Ba2LiAg3In4 (P-4m2)

This crystal was built from Ba2MgAg3Sn4 (P-4m2) by replacing Mg by Li, then replacing Sn by In.

Structure relaxed by r2SCAN in the program VASP. Relaxed separately: PBEsol (VASP), the machine-learned potential PET-OMat-S and SCAN (VASP).

Computing times, on virtual CPUs of a shared Intel Xeon server
Method | k-points | One run
r2SCAN (VASP) | 7×7×3 | 5.7 min on 2 CPUs
PBEsol (VASP) | 7×7×3 | 4.8 min on 1 CPU
MS-PBEl (VASP) | 7×7×3 | 2.7 min on 4 CPUs
SCAN (VASP) | 7×7×3 | 5.6 min on 16 CPUs
PET-OMat-S | n/a | under 1 s on 1 CPU
One run is the wall time to compute the 10-atom cell from scratch, at fixed geometry with those k-points, plus any analysis of its bands, orbitals and charges, which differs between methods.

Optical values are for the mean permittivity over polarisations, from direct transitions, broadened by 0.1 eV or more, and lack excitons, local fields and phonons. They have a k-mesh of their own (10×10×4), which can leave them a few per cent off. Free electrons have Gaussian fillings of 0.2 eV here, and an assumed damping of 0.1 eV. In tests on known metals, the reflectance of orange or red light was typically 5 points off, but up to 30 in coloured ones such as copper and gold. In tests on known crystals, the index and extinction at 193 nm were typically 0.1 off, and at times 0.6. The density of states is a broadened average over interpolated bands, and can be 20% or more from the value at the Fermi level itself.

The crystal is tetragonal (P-4m2). Its primitive cell in fractional coordinates:
a, b, c = 4.871, 4.871, 11.402 Å; α, β, γ = 90°, 90°, 90°
Li 0 0 0
Ag 0.5 0.5 0
Ag 0 0.5 0.6345
Ag 0.5 0 0.3655
In 0.5 0.5 0.5
In 0 0 0.5
In 0 0.5 0.8809
In 0.5 0 0.1191
Ba 0 0.5 0.2484
Ba 0.5 0 0.7516

Property | Method and value
Formation energy (eV/atom) | r2SCAN gives −0.357, PBEsol gives −0.306, PET-OMat-S gives −0.300, SCAN gives −0.393
Volume per atom (Å³) | r2SCAN gives 27.05, PBEsol gives 26.02, PET-OMat-S gives 27.95, SCAN gives 26.57
Reflectance at 589 nm (%) | r2SCAN gives 63.8, PBEsol gives 66.3
Refractive index at 589 nm | r2SCAN gives 1.70, PBEsol gives 1.54
Extinction coefficient at 193 nm | r2SCAN gives 1.58, PBEsol gives 1.56
Density of states at E_F (states/eV per atom) | r2SCAN gives 0.69, PBEsol gives 0.73, SCAN gives 0.57

It has no band gap in r2SCAN.

At 0 K, PET-OMat-S finds a vibration that is very soft or unstable.